Tetragonal Zr2Ni2GeSi from first principles

This crystal was built from Nb2Ni2GeSi (P4mm) by replacing Nb by Zr.

How was it computed?
We optimised the atoms and lattice with plane-wave r2SCAN in our DFT code, keeping the symmetry. For comparison we relaxed it with PBEsol (our DFT code).

Computing times, on virtual CPUs of a shared AMD EPYC server
Method | k-points | One run
r2SCAN (our DFT code) | 11×11×6 | 74 s on 1 CPU
PBEsol (our DFT code) | 11×11×6 | 46 s on 1 CPU
r2SCAN+rVV10 (our DFT code) | 11×11×6 | 59 s on 1 CPU
r2SCAN-L (VASP) | 11×11×6 | not given
HSE06 (our DFT code) | 9×9×5 | 73 s on 4 CPUs
PBEsol+DMFT (w2dynamics) | 12×12×8 | not given
One run is the wall time to compute the 6-atom cell from scratch, at fixed geometry with those k-points, plus any analysis of its bands, orbitals and charges, which differs between methods. DMFT's k-points and times are for primitive cells, which can have fewer atoms, and one run covers its bands and all the iterations of its loop.

The properties listed below are for a state with no moment on Ni. The plasma energy is the unscreened one, from the bands' slopes on the Fermi surface, which was sampled on a fine grid of its own, and not on the k-mesh. It is not the plasmon's energy, which is shifted by transitions between bands. Among metals that have been measured, Drude fits to optical data mostly come within 10% of such values for simple and noble metals. They are up to about 40% lower for transition metals and their compounds, and lower still for strongly correlated ones. The mean over directions is a root mean square, and can be far from the value in any one direction: here the values in the basal plane and along c differ by a factor of up to 1.5. The resistivity is only the part that phonons cause in a perfect, ordered crystal, by the Boltzmann equation with harmonic phonons and no thermal expansion. In tests, half of 74 compounds measured 1.1 to 2 times r2SCAN's value, or 1.2 to 2.1 times PBEsol's, in part from their defects. A quarter measured more, carbides often several times as much, and a few about a third less than was computed. The mean over directions is the inverse of the mean conductivity, and is near a polycrystal's value.

What does the calculation predict?
Method | Formation energy (eV/atom) | Volume per atom (Å³) | Resistivity from phonons at 300 K (mean over directions), in μΩ cm | Drude plasma energy (mean over directions), in eV
r2SCAN | −0.848 | 15.43 | 32.5 | 2.88
PBEsol | −0.885 | 15.14 | 29.2 | 2.91

It has no band gap in r2SCAN, and the states at the Fermi level are mainly Ni d and Zr d. It has none in HSE06 either. Dynamical mean-field theory (PBEsol+DMFT in w2dynamics; U = 8.5 eV and J = 0.93 eV on Ni d) describes the paramagnet at 600 K. Such results depend on U and J. The paramagnet is a Fermi liquid. It has a mass enhancement of 1.3 and no large unscreened d moment.

What is known of its stability?
At 0 K, r2SCAN finds no imaginary vibration in a supercell of 192 atoms.

Where are the atoms?
Tetragonal, P4mm (No. 99), with a = 3.803 Å, c = 6.402 Å
Si 1b (1/2, 1/2, 0.872)
Ni 2c (0, 1/2, 0.651)
Ge 1a (0, 0, 0.412)
Zr 1a (0, 0, 0.971), 1b (1/2, 1/2, 0.316)